Relaxed structures: MgZnGa4O8

One point defect at a time was put into MgZnGa4O8: O vacancy (next to 3 Ga and 1 Mg); O vacancy (next to 3 Ga and 1 Zn); Ga vacancy (4-fold site). The perfect cell has 28 atoms. Its lattice was held, and the atoms relaxed.

MgZnGa4O8 (C2/m), relaxed in r2SCAN+rVV10:
{"group": "C2/m", "cell": {"a": 10.093, "b": 5.906, "c": 5.792, "beta": 125.0}, "sites": [["Ga", "4e", 0.25, 0.25, 0], ["Ga", "4i", 0.1154, 0, 0.3663], ["Mg", "2b", 0, 0.5, 0], ["O", "4i", 0.2479, 0, 0.2326], ["O", "4i", 0.2491, 0.5, 0.2357], ["O", "8j", 0.0135, 0.2567, 0.7658], ["Zn", "2d", 0, 0.5, 0.5]]}

A neutral O vacancy (next to 3 Ga and 1 Mg) in MgZnGa4O8 (C2/m), 28-atom cell, relaxed in r2SCAN:
27
Lattice="-1.7111 -2.959 -4.7626 -1.7111 2.959 -4.7626 8.4038 2.959 -4.7311" pbc="T T T"
O 2.367 1.457 -10.741
Ga 3.456 2.959 -10.22
Ga 5.048 0 -8.852
O -1.826 0 -8.256
O 3.272 0 -8.26
O 0.886 1.432 -8.252
O 5.954 1.519 -8.256
O 5.954 4.399 -8.256
O 3.246 2.959 -8.241
Zn -0.033 0 -7.136
Ga 2.507 1.482 -7.129
Zn 4.98 2.959 -7.095
Ga 2.507 4.436 -7.129
O -1.018 -1.427 -5.991
O 1.7 0 -6.008
O -1.018 1.427 -5.991
O 4.078 1.502 -5.979
O 1.675 2.959 -5.983
O 6.776 2.959 -5.995
Ga -0.107 2.959 -5.409
Mg -1.698 0 -4.743
Mg 3.35 2.959 -4.75
Ga 1.772 0 -4.128
O -0.059 0 -3.506
O 2.597 1.527 -3.49
Ga -0.857 -1.463 -2.401
Ga -0.857 1.463 -2.401

A neutral O vacancy (next to 3 Ga and 1 Mg) in MgZnGa4O8 (C2/m), 28-atom cell, relaxed in PBEsol:
27
Lattice="-1.7163 -2.9674 -4.7696 -1.7163 2.9674 -4.7696 8.4163 2.9674 -4.7334" pbc="T T T"
O 2.369 1.459 -10.754
Ga 3.459 2.967 -10.234
Ga 5.053 0 -8.857
O -1.83 0 -8.268
O 3.271 0 -8.27
O 0.882 1.433 -8.261
O 5.957 1.527 -8.263
O 5.957 4.408 -8.263
O 3.253 2.967 -8.248
Zn -0.036 0 -7.145
Ga 2.509 1.486 -7.136
Zn 4.985 2.967 -7.098
Ga 2.509 4.449 -7.136
O -1.022 -1.427 -6.002
O 1.698 0 -6.015
O -1.022 1.427 -6.002
O 4.085 1.508 -5.984
O 1.678 2.967 -5.989
O 6.782 2.967 -6
Ga -0.112 2.967 -5.421
Mg -1.709 0 -4.753
Mg 3.354 2.967 -4.754
Ga 1.776 0 -4.129
O -0.063 0 -3.514
O 2.599 1.534 -3.492
Ga -0.858 -1.465 -2.408
Ga -0.858 1.465 -2.408

A neutral O vacancy (next to 3 Ga and 1 Mg) in MgZnGa4O8 (C2/m), 28-atom cell, relaxed in r2SCAN+rVV10:
27
Lattice="-1.7084 -2.9531 -4.7485 -1.7084 2.9531 -4.7485 8.3875 2.9531 -4.7161" pbc="T T T"
O 2.364 1.456 -10.708
Ga 3.455 2.953 -10.191
Ga 5.036 0 -8.825
O -1.822 0 -8.231
O 3.263 0 -8.236
O 0.882 1.429 -8.228
O 5.94 1.516 -8.231
O 3.241 2.953 -8.22
O 5.94 4.39 -8.231
Zn -0.034 0 -7.115
Ga 2.501 1.478 -7.108
Zn 4.97 2.953 -7.073
Ga 2.501 4.428 -7.108
O -1.016 -1.424 -5.973
O 1.696 0 -5.991
O -1.016 1.424 -5.973
O 4.073 1.497 -5.959
O 1.675 2.953 -5.966
O 6.761 2.953 -5.976
Ga -0.106 2.953 -5.393
Mg -1.697 0 -4.729
Mg 3.343 2.953 -4.735
Ga 1.765 0 -4.115
O -0.061 0 -3.496
O 2.591 1.524 -3.48
Ga -0.858 -1.462 -2.391
Ga -0.858 1.462 -2.391

A neutral O vacancy (next to 3 Ga and 1 Zn) in MgZnGa4O8 (C2/m), 28-atom cell, relaxed in r2SCAN:
27
Lattice="-1.7111 -2.959 -4.7626 -1.7111 2.959 -4.7626 8.4038 2.959 -4.7311" pbc="T T T"
O 2.381 1.443 -10.776
O 5.066 2.959 -10.761
Ga 3.244 2.959 -10.16
Ga 5.074 0 -8.82
O 3.275 0 -8.258
O 0.886 1.43 -8.298
O 3.269 2.959 -8.278
O 6.002 1.509 -8.246
O 6.002 4.409 -8.246
Zn -0.099 0 -7.207
Ga 2.461 1.482 -7.126
Ga 7.546 1.519 -7.052
Zn 5 2.959 -7.149
Ga 7.546 4.399 -7.052
O -0.971 -1.434 -6.042
O 1.694 0 -6.018
O -0.971 1.434 -6.042
O 4.092 1.516 -6.014
O 1.726 2.959 -6.045
O 6.759 2.959 -5.957
Ga -0.06 2.959 -5.172
Mg -1.667 0 -4.776
Mg 3.354 2.959 -4.774
Ga 1.715 0 -4.115
O -0.077 0 -3.497
O 2.597 1.529 -3.536
Ga 4.172 1.477 -2.363

A neutral O vacancy (next to 3 Ga and 1 Zn) in MgZnGa4O8 (C2/m), 28-atom cell, relaxed in PBEsol:
27
Lattice="-1.7163 -2.9674 -4.7696 -1.7163 2.9674 -4.7696 8.4163 2.9674 -4.7334" pbc="T T T"
O 2.382 1.444 -10.792
O 5.069 2.967 -10.771
Ga 3.241 2.967 -10.178
Ga 5.081 0 -8.825
O 3.276 0 -8.269
O 0.879 1.429 -8.307
O 6.01 1.516 -8.254
O 3.273 2.967 -8.288
O 6.01 4.419 -8.254
Zn -0.095 0 -7.205
Zn 5.006 2.967 -7.158
Ga 2.463 1.487 -7.135
Ga 7.556 1.523 -7.056
Ga 7.556 4.412 -7.056
O -0.975 -1.433 -6.053
O -0.975 1.433 -6.053
O 1.728 2.967 -6.052
O 1.693 0 -6.025
O 4.099 1.524 -6.022
O 6.764 2.967 -5.962
Ga -0.066 2.967 -5.177
Mg -1.673 0 -4.784
Mg 3.357 2.967 -4.779
Ga 1.718 0 -4.115
O -0.08 0 -3.503
O 2.595 1.539 -3.538
Ga 4.179 1.481 -2.365

A neutral O vacancy (next to 3 Ga and 1 Zn) in MgZnGa4O8 (C2/m), 28-atom cell, relaxed in r2SCAN+rVV10:
27
Lattice="-1.7084 -2.9531 -4.7485 -1.7084 2.9531 -4.7485 8.3875 2.9531 -4.7161" pbc="T T T"
O 2.376 1.44 -10.743
O 5.057 2.953 -10.726
Ga 3.238 2.953 -10.129
Ga 5.061 0 -8.795
O 0.883 1.427 -8.275
O 3.261 2.953 -8.25
O 3.267 0 -8.234
O 5.989 1.506 -8.222
O 5.989 4.4 -8.222
Zn -0.109 0 -7.194
Ga 2.454 1.478 -7.103
Zn 4.992 2.953 -7.127
Ga 7.535 1.513 -7.033
Ga 7.535 4.393 -7.033
O -0.965 -1.435 -6.018
O 1.686 0 -6.002
O -0.965 1.435 -6.018
O 4.084 1.513 -5.995
O 1.718 2.953 -6.021
O 6.746 2.953 -5.941
Ga -0.06 2.953 -5.151
Mg -1.664 0 -4.761
Mg 3.349 2.953 -4.759
Ga 1.712 0 -4.105
O -0.076 0 -3.487
O 2.591 1.526 -3.526
Ga 4.162 1.475 -2.355

A neutral Ga vacancy (4-fold site) in MgZnGa4O8 (C2/m), 28-atom cell, spin-polarized, relaxed in r2SCAN:
27
Lattice="-1.7111 -2.959 -4.7626 -1.7111 2.959 -4.7626 8.4038 2.959 -4.7311" pbc="T T T"
Ga 0.798 1.486 -11.896
O 5.092 2.959 -10.773
O 2.388 1.431 -10.737
Ga 3.324 2.959 -10.174
O -1.805 0 -8.28
O 0.863 1.435 -8.258
O 3.091 0 -8.171
O 5.971 1.658 -8.18
O 3.267 2.959 -8.247
O 5.971 4.26 -8.18
Zn -0.027 0 -7.131
Ga 2.509 1.473 -7.134
Zn 5.004 2.959 -7.09
O 6.752 2.959 -6.142
O -0.966 -1.441 -6.011
O 1.695 0 -5.98
O -0.966 1.441 -6.011
O 4.099 1.528 -5.975
O 1.709 2.959 -6.012
Ga -0.083 2.959 -5.403
Mg -1.7 0 -4.783
Mg 3.343 2.959 -4.747
Ga 1.725 0 -4.114
O -0.028 0 -3.542
O 2.574 1.524 -3.495
Ga -0.842 -1.476 -2.397
Ga -0.842 1.476 -2.397

A neutral Ga vacancy (4-fold site) in MgZnGa4O8 (C2/m), 28-atom cell, spin-polarized, relaxed in PBEsol:
27
Lattice="-1.7163 -2.9674 -4.7696 -1.7163 2.9674 -4.7696 8.4163 2.9674 -4.7334" pbc="T T T"
O 2.396 1.428 -10.753
O 5.099 2.967 -10.784
Ga 3.326 2.967 -10.194
Mg 1.635 0 -9.515
O -1.807 0 -8.29
O 0.851 1.439 -8.269
O 3.278 2.967 -8.259
O 3.098 0 -8.181
O 5.969 1.662 -8.184
O 5.969 4.273 -8.184
Ga 2.514 -1.468 -7.153
Ga 2.514 1.468 -7.153
Zn -0.032 0 -7.142
Zn 5.022 2.967 -7.097
O 6.76 2.967 -6.128
O -0.969 -1.443 -6.019
O 1.684 0 -5.983
O -0.969 1.443 -6.019
O 4.112 1.539 -5.983
O 1.72 2.967 -6.025
Ga -0.076 2.967 -5.417
Mg -1.709 0 -4.786
Ga 1.718 0 -4.111
O -0.04 0 -3.547
O 2.567 1.529 -3.499
Ga -0.854 -1.474 -2.399
Ga -0.854 1.474 -2.399

A neutral Ga vacancy (4-fold site) in MgZnGa4O8 (C2/m), 28-atom cell, spin-polarized, relaxed in r2SCAN+rVV10:
27
Lattice="-1.7084 -2.9531 -4.7485 -1.7084 2.9531 -4.7485 8.3875 2.9531 -4.7161" pbc="T T T"
Ga 0.798 1.484 -11.863
O 2.384 1.427 -10.704
O 5.083 2.953 -10.738
Ga 3.317 2.953 -10.145
O -1.801 0 -8.255
O 3.096 0 -8.152
O 0.861 1.432 -8.233
O 5.951 1.646 -8.157
O 3.263 2.953 -8.223
O 5.951 4.26 -8.157
Zn -0.029 0 -7.11
Ga 2.507 1.469 -7.114
Zn 4.996 2.953 -7.07
O 6.734 2.953 -6.114
O -0.965 -1.438 -5.992
O 1.691 0 -5.964
O -0.965 1.438 -5.992
O 4.092 1.526 -5.956
O 1.707 2.953 -5.993
Ga -0.081 2.953 -5.387
Mg -1.7 0 -4.767
Mg 3.338 2.953 -4.733
Ga 1.72 0 -4.101
O -0.032 0 -3.532
O 2.569 1.522 -3.485
Ga -0.845 -1.474 -2.389
Ga -0.845 1.474 -2.389
